Computed properties of Pt2SnPdSe8 (P-1)

This crystal was built from PtPdSe4 (C2/m) by replacing 50% of the Pd by Sn in an ordered pattern.

How was it computed?
The geometry is from r2SCAN+D3(BJ) (500 eV cutoff) under symmetry constraints. Values from the hybrid HSE06+D3(BJ) and rVV10 follow a separate relaxation.

Computing times, on virtual CPUs of a shared AMD EPYC server
Method | k-points | One run
r2SCAN+D3(BJ) | 6×6×5 | 2.4 min on 2 CPUs
rVV10 | 6×6×5 | 2 min on 2 CPUs
r2SCAN | 6×6×5 | 2.7 min on 2 CPUs
HSE06+D3(BJ) | 6×6×5 | 2.4 min on 12 CPUs
One run is the wall time to compute the 12-atom cell from scratch, at fixed geometry with those k-points, plus any analysis of its bands, orbitals and charges, which differs between methods.

HSE06+D3(BJ): In tests on layered crystals, this functional made a layer's own lattice about 1% too small, and put the layers about 3% too close. HSE06+D3(BJ) tends to make a metal's bands too wide and its moments too large, so a GGA is often nearer to measurement. The density of states is a broadened average over interpolated bands, and can be 20% or more from the value at the Fermi level itself.

Where are the atoms?
The crystal is triclinic (P-1). Its primitive cell in POSCAR format:
Pt2SnPdSe8
1.0
3.2454 1.8583 5.4372
-3.2672 -1.889 5.4564
-0.0038 -7.488 0.0237
Se Sn Pd Pt
8 1 1 2
Direct
0.5192 0.2259 0.8247
0.545 0.2162 0.3331
0.4808 0.7741 0.1753
0.455 0.7838 0.6669
0.9515 0.3075 0.1729
0.9491 0.3019 0.6466
0.0485 0.6925 0.8271
0.0509 0.6981 0.3534
0 0 0
0 0 0.5
0.5 0.5 0
0.5 0.5 0.5

What does the calculation predict?
Formation energy (eV/atom): r2SCAN+D3(BJ) gives −0.409, HSE06+D3(BJ) gives −0.422, rVV10 gives −0.323
Volume per atom (Å³): r2SCAN+D3(BJ) gives 22.13, HSE06+D3(BJ) gives 20.31, rVV10 gives 22.78
Bulk modulus (GPa): rVV10 gives 50
Density of states within 0.4 eV of E_F (states/eV per atom): r2SCAN+D3(BJ) gives 0.18, HSE06+D3(BJ) gives 0.14, rVV10 gives 0.29

It has no band gap in r2SCAN+D3(BJ). It has none in HSE06+D3(BJ) either.

What is known of its stability?
At 0 K, r2SCAN+D3(BJ) finds no imaginary vibration at the zone centre. Its r2SCAN+D3(BJ) energy of mixing from PtPdSe4 and PtSnSe4 in the C2/m structure is +5 meV/atom.